Tetragonal TiHfCN from first principles

The starting structure is that of HfC (Fm-3m), with 1/2 of the Hf replaced by Ti and 1/2 of the C replaced by N in one ordered arrangement.

Structure relaxed by PBEsol in the program VASP. Relaxed separately: the machine-learned potential SevenNet-l3i5.

Computing times, on virtual CPUs of a shared server
Method | k-points | One run
PBEsol (VASP) | 12×12×8 | 65 s on 1 CPU
MS2 (VASP) | 12×12×8 | 2.5 min on 2 CPUs
SevenNet-l3i5 | n/a | under 1 s on 1 CPU
One run is the wall time to compute the 4-atom cell from scratch, at fixed geometry with those k-points, plus any analysis of its bands, orbitals and charges, which differs between methods.

The density of states is a broadened average over interpolated bands, and can be 20% or more from the value at the Fermi level itself. The formation energy's elemental references include diamond-cubic C. The Fermi velocity is from interpolated bands, which at times puts it 10 to 20% too low.

Property | PBEsol | SevenNet-l3i5
Formation energy (eV/atom) | −1.443 | −1.326
Volume per atom (Å³) | 10.85 | 11.24
Bulk modulus (GPa) | 270 | 267
Density of states at E_F (states/eV per atom) | 0.30 | n/a
Shear modulus (GPa) | 203 | 165
Debye temperature from elasticity (K) | 681 | 620
Highest phonon at Γ (cm⁻¹) | 621 | 592
Mean Fermi velocity (10⁵ m/s) | 6.6 | n/a

It has no band gap in PBEsol.

At 0 K, PBEsol finds no imaginary vibration at the zone centre.

Tetragonal, P4/mmm (No. 123), with a = 3.153 Å, c = 4.365 Å
C 1c (1/2, 1/2, 0)
N 1b (0, 0, 1/2)
Ti 1d (1/2, 1/2, 1/2)
Hf 1a (0, 0, 0)